Ba2AlAu (Amm2)

Ba2AlAu was built from Ba2MgAu (Amm2) by replacing Mg by Al.

Method
Our DFT code relaxed the cell in r2SCAN, with our DFT code's soft PAW datasets, plane waves to 500 eV, Gaussian smearing of 0.1 eV. A copy was also relaxed with the hybrid HSE06 (our DFT code).

Computing times, on virtual CPUs of a shared AMD EPYC server
Method | k-points | One run
r2SCAN (our DFT code) | 8×9×9 | 1.8 min on 1 CPU
r2SCAN+SOC (our DFT code) | 8×9×9 | 1.7 min on 2 CPUs
mBEEF (VASP) | 8×9×9 | not given
HSE06 (our DFT code) | 7×7×7 | 65 s on 4 CPUs
One run is the wall time to compute the 4-atom cell from scratch, at fixed geometry with those k-points, plus any analysis of its bands, orbitals and charges, which differs between methods.

The plasma energy is the unscreened one, from the bands' slopes on the Fermi surface, which was sampled on a fine grid of its own, and not on the k-mesh. It is not the plasmon's energy, which is shifted by transitions between bands. Among metals that have been measured, Drude fits to optical data mostly come within 10% of such values for simple and noble metals. They are up to about 40% lower for transition metals and their compounds, and lower still for strongly correlated ones. The mean over directions is a root mean square. Spin-orbit coupling can matter with Au: in tests on metals with 5d elements, it lowered the plasma energy by 5% typically and 17% at most. The resistivity is only the part that phonons cause in a perfect, ordered crystal, by the Boltzmann equation with harmonic phonons and no thermal expansion. In tests, half of 74 compounds measured 1.1 to 2 times r2SCAN's value, or 1.2 to 2.1 times PBEsol's, in part from their defects. A quarter measured more, carbides often several times as much, and a few about a third less than was computed. Spin-orbit coupling is left out, and can matter with Au: in tests with Ta, W, Re, Ir and Pt, leaving it out put the resistivity 4 to 36% low. With a mean free path under about 3 nm a real metal's resistivity begins to saturate. That is left out, and may be why PBEsol puts titanium's and vanadium's about 25% high. Vanadium's is 60% high in r2SCAN, which makes its coupling too strong. The mean over directions is the inverse of the mean conductivity, and is near a polycrystal's value. HSE06 tends to make a metal's bands too wide and its moments too large, so a GGA is often nearer to measurement.

Structure
data_Ba2AlAu
_symmetry_space_group_name_H-M 'Amm2'
_symmetry_Int_Tables_number 38
_cell_length_a 4.655
_cell_length_b 5.355
_cell_length_c 11.408
_cell_angle_alpha 90
_cell_angle_beta 90
_cell_angle_gamma 90
loop_
_atom_site_label
_atom_site_fract_x
_atom_site_fract_y
_atom_site_fract_z
Al1 0 0 0.3158
Ba1 0 0 0.0039
Ba2 0.5 0 0.7047
Au1 0.5 0 0.4041

Properties
Property | r2SCAN | HSE06
Formation energy (eV/atom) | −0.500 | −0.440
Volume per atom (Å³) | 35.55 | 36.17
Resistivity from phonons at 300 K (mean over directions), in μΩ cm | 117.1 | n/a
Drude plasma energy (mean over directions), in eV | 2.68 | n/a

It has no band gap in r2SCAN. It has none in HSE06 either. Local-orbital LDA in the program SIESTA disagrees on the volume per atom, giving 32.18 Å³. LDA in the program Quantum ESPRESSO disagrees on the volume per atom, giving 32.43 Å³. OFR2 in the program VASP has no result, as it failed a test of convergence.

Stability
At 0 K, r2SCAN finds no imaginary vibration in a supercell of 48 atoms.